Relaxed structures: AgSbS

In AgSbS, every Sb atom was replaced by P or Bi. Each began in the structure of AgSbS, and the atoms and the lattice relaxed within its symmetry.

AgBiS (Pnma), relaxed in r2SCAN (VASP):
{"group": "Pnma", "cell": {"a": 12.373, "b": 4.388, "c": 6.278}, "sites": [["Ag", "4c", 0.2027, 0.25, 0.9957], ["Bi", "4c", 0.0226, 0.25, 0.3367], ["S", "4c", 0.1711, 0.75, 0.8133]]}

AgBiS (Pnma), relaxed in PBEsol (VASP):
{"group": "Pnma", "cell": {"a": 11.992, "b": 4.319, "c": 6.285}, "sites": [["Ag", "4c", 0.2022, 0.25, 0.9987], ["Bi", "4c", 0.0259, 0.25, 0.3369], ["S", "4c", 0.1737, 0.75, 0.8178]]}

AgBiS (Pnma), held on the lattice of AgSbS, relaxed in r2SCAN (VASP):
{"group": "Pnma", "cell": {"a": 12.466, "b": 4.236, "c": 6.16}, "sites": [["Ag", "4c", 0.2112, 0.25, 0.007], ["Bi", "4c", 0.0276, 0.25, 0.3353], ["S", "4c", 0.1638, 0.75, 0.8202]]}

AgBiS (Pnma), held on the lattice of AgSbS, relaxed in PBEsol (VASP):
{"group": "Pnma", "cell": {"a": 12.33, "b": 4.192, "c": 6.057}, "sites": [["Ag", "4c", 0.2125, 0.25, 0.0076], ["Bi", "4c", 0.0308, 0.25, 0.334], ["S", "4c", 0.164, 0.75, 0.8236]]}
